Nb4Au (Fmmm)

The starting structure is a calculated one, made by putting other elements into a structure from the Materials Project or the Crystallography Open Database and relaxing it with the learned potential PET-OMat.

How was it computed?
Structure relaxed by r2SCAN in the program VASP. Relaxed separately: PBEsol (VASP) and the machine-learned potential PET-OMAD-S.

Computing times, on virtual CPUs of a shared AMD EPYC server
Method | k-points | One run
r2SCAN (VASP) | 14×14×14 | 3.5 min on 8 CPUs
PBEsol (VASP) | 14×14×14 | 2.9 min on 6 CPUs
HLE17 (VASP) | 14×14×14 | 24 min on 6 CPUs
PET-OMAD-S | n/a | under 1 s on 1 CPU
One run is the wall time to compute the 5-atom cell from scratch, at fixed geometry with those k-points, plus any analysis of its bands, orbitals and charges, which differs between methods.

The density of states is a broadened average over interpolated bands, and can be 20% or more from the value at the Fermi level itself.

What does the calculation predict?
Formation energy (eV/atom): r2SCAN gives −0.085, PBEsol gives −0.085, PET-OMAD-S gives −0.061
Volume per atom (Å³): r2SCAN gives 17.74, PBEsol gives 17.26, PET-OMAD-S gives 17.35
Bulk modulus (GPa): PET-OMAD-S gives 161
Density of states at E_F (states/eV per atom): r2SCAN gives 0.88, PBEsol gives 0.87

It has no band gap in r2SCAN, and the states at the Fermi level are mainly Nb d.

What is known of its stability?
At 0 K, PET-OMAD-S finds no imaginary vibration in a supercell of 80 atoms.

Where are the atoms?
{"space_group": "Fmmm (No. 69)", "abc_angstrom": [3.439, 4.403, 23.431], "angles": [90, 90, 90], "sites": [["Nb", "8i", 0, 0, 0.1991], ["Nb", "8i", 0, 0, 0.4012], ["Au", "4a", 0, 0, 0]]}